Relaxed structures: Mg2SnSiN4

The Mg and Sn atoms of Mg2SnSiN4 were arranged in different patterns on the sites that they share. All patterns used one cell of 16 atoms with 6 of these sites, and the atoms and the lattice relaxed.

Mg2SnSiN4 (I-4), relaxed in HSE06 (VASP):
{"group": "I-4", "cell": {"a": 4.695, "c": 8.784}, "sites": [["Mg", "2a", 0, 0, 0], ["Mg", "2c", 0, 0.5, 0.25], ["N", "8g", 0.2168, 0.7795, 0.6129], ["Si", "2b", 0, 0, 0.5], ["Sn", "2d", 0, 0.5, 0.75]]}

Mg2SnSiN4 (Aem2), relaxed in HSE06 (VASP):
{"group": "Aem2", "cell": {"a": 6.665, "b": 6.63, "c": 8.803}, "sites": [["Mg", "4b", 0.5, 0, 0.0036], ["Mg", "4c", 0.2744, 0.25, 0.7505], ["N", "4c", 0.023, 0.25, 0.1382], ["N", "4c", 0.4593, 0.25, 0.1357], ["N", "8d", 0.2467, 0.0309, 0.3629], ["Si", "4c", 0.2559, 0.25, 0.25], ["Sn", "4a", 0, 0, 0.4964]]}

Mg2SnSiN4 (Aem2), relaxed in r2SCAN (VASP):
{"group": "Aem2", "cell": {"a": 6.666, "b": 6.638, "c": 8.839}, "sites": [["Mg", "4b", 0.5, 0, 0.0037], ["Mg", "4c", 0.2738, 0.25, 0.7504], ["N", "4c", 0.0225, 0.25, 0.1394], ["N", "4c", 0.46, 0.25, 0.1354], ["N", "8d", 0.2482, 0.0305, 0.3625], ["Si", "4c", 0.2569, 0.25, 0.2499], ["Sn", "4a", 0, 0, 0.4962]]}

Mg2SnSiN4 (Ama2), relaxed in HSE06 (VASP):
{"group": "Ama2", "cell": {"a": 6.644, "b": 6.658, "c": 8.776}, "sites": [["Mg", "4a", 0, 0, 0.9917], ["Mg", "4b", 0.25, 0.2469, 0.7514], ["N", "4b", 0.25, 0.0321, 0.3657], ["N", "4b", 0.25, 0.4714, 0.3592], ["N", "8c", 0.0315, 0.2451, 0.1361], ["Si", "4b", 0.25, 0.263, 0.2503], ["Sn", "4a", 0, 0, 0.5095]]}

Mg2SnSiN4 (Ama2), relaxed in r2SCAN (VASP):
{"group": "Ama2", "cell": {"a": 6.65, "b": 6.661, "c": 8.814}, "sites": [["Mg", "4a", 0, 0, 0.9919], ["Mg", "4b", 0.25, 0.2465, 0.7514], ["N", "4b", 0.25, 0.0313, 0.3643], ["N", "4b", 0.25, 0.4714, 0.3597], ["N", "8c", 0.0311, 0.2442, 0.1365], ["Si", "4b", 0.25, 0.2633, 0.2504], ["Sn", "4a", 0, 0, 0.5092]]}
